Relaxed structures: V4MoAl

One point defect at a time was put into V4MoAl: V-on-Al antisite; C interstitial. The perfect cell has 24 atoms. Its lattice was held, and the atoms relaxed.

A neutral V-on-Al antisite in V4MoAl (P4/mmm), 24-atom cell, relaxed in r2SCAN (VASP):
{"group": "I4/mmm", "cell": {"a": 6.158, "c": 17.633}, "sites": [["Al", "2a", 0, 0, 0], ["Al", "4c", 0, 0.5, 0], ["Mo", "8f", 0.25, 0.25, 0.25], ["V", "2b", 0, 0, 0.5], ["V", "4e", 0, 0, 0.1622], ["V", "4e", 0, 0, 0.333], ["V", "8g", 0, 0.5, 0.163], ["V", "16m", 0.2445, 0.2445, 0.414]]}

A neutral V-on-Al antisite in V4MoAl (P4/mmm), 24-atom cell, relaxed in PBEsol (VASP):
{"group": "I4/mmm", "cell": {"a": 6.108, "c": 17.566}, "sites": [["Al", "2a", 0, 0, 0], ["Al", "4c", 0, 0.5, 0], ["Mo", "8f", 0.25, 0.25, 0.25], ["V", "2b", 0, 0, 0.5], ["V", "4e", 0, 0, 0.162], ["V", "4e", 0, 0, 0.3331], ["V", "8g", 0, 0.5, 0.1632], ["V", "16m", 0.244, 0.244, 0.4136]]}

A neutral C interstitial in V4MoAl (P4/mmm), 24-atom cell, relaxed in r2SCAN (VASP):
{"group": "Immm", "cell": {"a": 6.158, "b": 6.158, "c": 17.633}, "sites": [["Al", "4e", 0.2488, 0, 0], ["Al", "4f", 0.197, 0, 0.5], ["C", "2d", 0, 0.5, 0], ["Mo", "8l", 0, 0.2519, 0.2479], ["V", "8l", 0, 0.263, 0.4075], ["V", "8l", 0, 0.2696, 0.0803], ["V", "8m", 0.2486, 0, 0.3353], ["V", "8m", 0.2488, 0, 0.1633]]}

A neutral C interstitial in V4MoAl (P4/mmm), 24-atom cell, relaxed in PBEsol (VASP):
{"group": "Immm", "cell": {"a": 6.108, "b": 6.108, "c": 17.566}, "sites": [["Al", "4e", 0.2487, 0.5, 0.5], ["Al", "4f", 0.1961, 0, 0.5], ["C", "2d", 0, 0.5, 0], ["Mo", "8l", 0, 0.2517, 0.2476], ["V", "8l", 0, 0.2624, 0.4064], ["V", "8l", 0, 0.2693, 0.0805], ["V", "8m", 0.2484, 0, 0.3352], ["V", "8m", 0.2492, 0, 0.1636]]}
